Crystal record: Cs2Zn2B2As3PO16 (P1)

This crystal was derived from CsZnBP2O8 (P-1) by replacing 75% of the P by As in an ordered pattern.

Method
The geometry is from LDA (VASP, 520 eV cutoff). Values from the machine-learned potential MACE-MPA-0 follow a separate relaxation.

Computing times, on virtual CPUs of a shared server
Method | k-points | One run
LDA (VASP) | 3×3×3 | 4.2 min on 4 CPUs
MACE-MPA-0 | n/a | under 1 s on 1 CPU
One run is the wall time to compute the 26-atom cell from scratch, at fixed geometry with those k-points, plus any analysis of its bands, orbitals and charges, which differs between methods.

The formation energy's elemental references include orthorhombic P.

Structure
The crystal is triclinic (P1). Its primitive cell in POSCAR format:
Cs2Zn2B2As3PO16
1.0
7.4643 0.1299 0.0874
-1.8645 7.6672 0.0067
-1.7799 -4.371 6.4652
B O As P Zn Cs
2 16 3 1 2 2
Direct
0.6962 0.9157 0.9183
0.3029 0.0837 0.0739
0.398 0.9945 0.1719
0.0836 0.3054 0.5116
0.4575 0.2593 0.103
0.779 0.4338 0.0447
0.5962 0.9963 0.8128
0.6004 0.8014 0.2758
0.9765 0.0989 0.7461
0.0287 0.8785 0.2585
0.9122 0.7114 0.5144
0.1913 0.1871 0.1874
0.5445 0.7335 0.8844
0.4065 0.207 0.7223
0.1823 0.9246 0.8558
0.2289 0.5636 0.961
0.8292 0.8344 0.8239
0.7997 0.077 0.1376
0.5638 0.2286 0.9252
0.0275 0.0982 0.2755
0.441 0.7681 0.0663
0.973 0.8996 0.7309
0.1856 0.2899 0.7453
0.8093 0.7006 0.2649
0.2642 0.6484 0.4026
0.722 0.3605 0.5858

Properties
Method | Band gap (eV) | Formation energy (eV/atom) | Volume per atom (Å³) | Bulk modulus (GPa)
LDA | 3.78 | −2.101 | 14.37 | n/a
MACE-MPA-0 | n/a | −1.954 | 16.28 | 24

In LDA the gap is indirect; the valence edge is mainly O p; the conduction edge is mainly O p, O s and As s.

Stability
At 0 K, MACE-MPA-0 finds no imaginary vibration at the zone centre.